Relaxed structures: ZnSe

In ZnSe, a fraction x of the Zn atoms was replaced by Cd. Every composition used one cell of 8 atoms with 4 of these sites, and the atoms and the lattice relaxed.

ZnSe (F-43m), relaxed in vdW-DF2 (SIESTA):
{"group": "F-43m", "cell": {"a": 5.917}, "sites": [["Se", "4d", 0.25, 0.25, 0.75], ["Zn", "4a", 0, 0, 0]]}

Zn3CdSe4 (P-43m), relaxed in PBEsol (VASP):
{"group": "P-43m", "cell": {"a": 5.751}, "sites": [["Cd", "1a", 0, 0, 0], ["Se", "4e", 0.2614, 0.2614, 0.7386], ["Zn", "3c", 0, 0.5, 0.5]]}

Zn3CdSe4 (P-43m), relaxed in LDA (ABINIT):
{"group": "P-43m", "cell": {"a": 5.677}, "sites": [["Cd", "1a", 0, 0, 0], ["Se", "4e", 0.2614, 0.2614, 0.7386], ["Zn", "3c", 0, 0.5, 0.5]]}

ZnCdSe2 (P-4m2), relaxed in vdW-DF2 (SIESTA):
{"group": "P-4m2", "cell": {"a": 4.332, "c": 6.167}, "sites": [["Cd", "1a", 0, 0, 0], ["Se", "2g", 0, 0.5, 0.272], ["Zn", "1c", 0.5, 0.5, 0.5]]}

ZnCd3Se4 (P-43m), relaxed in PBEsol (VASP):
{"group": "P-43m", "cell": {"a": 5.975}, "sites": [["Cd", "3d", 0, 0, 0.5], ["Se", "4e", 0.2622, 0.2622, 0.2622], ["Zn", "1b", 0.5, 0.5, 0.5]]}
